Crystal record: NbAlCo4 (Pmma)

NbAlCo4 was modelled from TiCo2 (Fd-3m) by replacing Ti by Al, then making a 2 + 2 superlattice of Al and Nb (001) planes.

Structure relaxed by PBEsol in the program VASP. Also run on that structure: MS1 (VASP) and all-electron LDA (FLEUR). Relaxed separately: the machine-learned potential PET-OMat-S.

Computing times, on virtual CPUs of a shared AMD EPYC server
Method | k-points | One run
PBEsol (VASP) | 6×6×5 | not given
LDA (FLEUR) | 6×6×5 | 30 min on 8 CPUs
MS1 (VASP) | 6×6×5 | not given
PET-OMat-S | n/a | under 1 s on 1 CPU
PBEsol+DMFT (w2dynamics) | 8×8×6 | not given
One run is the wall time to compute the 12-atom cell from scratch, at fixed geometry with those k-points, plus any analysis of its bands, orbitals and charges, which differs between methods. DMFT's k-points and times are for primitive cells, which can have fewer atoms, and one run covers its bands and all the iterations of its loop.

MS1 is a meta-GGA “made simple”, with one fitted parameter. The density of states is a broadened average over interpolated bands, and can be 20% or more from the value at the Fermi level itself. Bulk NbAlCo4 (2 + 2 superlattice) was computed with parallel spins. At its relaxed geometry under PBEsol, one antiparallel start ends within 15 meV per magnetic atom, so the true order is left open.

The crystal is orthorhombic, Pmma (No. 51), with a = 4.667 Å, b = 4.618 Å, c = 6.622 Å. Its sites are Nb 2e (1/4, 0, 0.131); Al 2f (1/4, 1/2, 0.381); Co 4k (3/4, 0.252, 0.249), 2b (0, 1/2, 0), 2c (0, 0, 1/2).

At 0 K, PET-OMat-S finds it unstable, with imaginary vibration at the zone centre (down to 36i cm⁻¹).

Property | Method and value
Formation energy (eV/atom) | PBEsol gives −0.220, PET-OMat-S gives −0.183
Spin moment per atom (μB) | PBEsol gives 0.48, MS1 gives 0.65, LDA gives 0.24
Volume per atom (Å³) | PBEsol gives 11.89, PET-OMat-S gives 12.31
Bulk modulus (GPa) | PET-OMat-S gives 184
Density of states within 0.4 eV of E_F (states/eV per atom) | PBEsol gives 1.32, MS1 gives 0.52, LDA gives 1.45

It has no band gap in PBEsol, and the states at the Fermi level are mainly Co d. Dynamical mean-field theory (PBEsol+DMFT in w2dynamics; U = 7.3 eV and J = 0.88 eV on Co d; U = 3 eV and J = 0.48 eV on Nb d) describes the paramagnet at 600 K. Such results depend on U and J. The paramagnet is a Fermi liquid. It has a mass enhancement of 1.6 and no large unscreened d moment.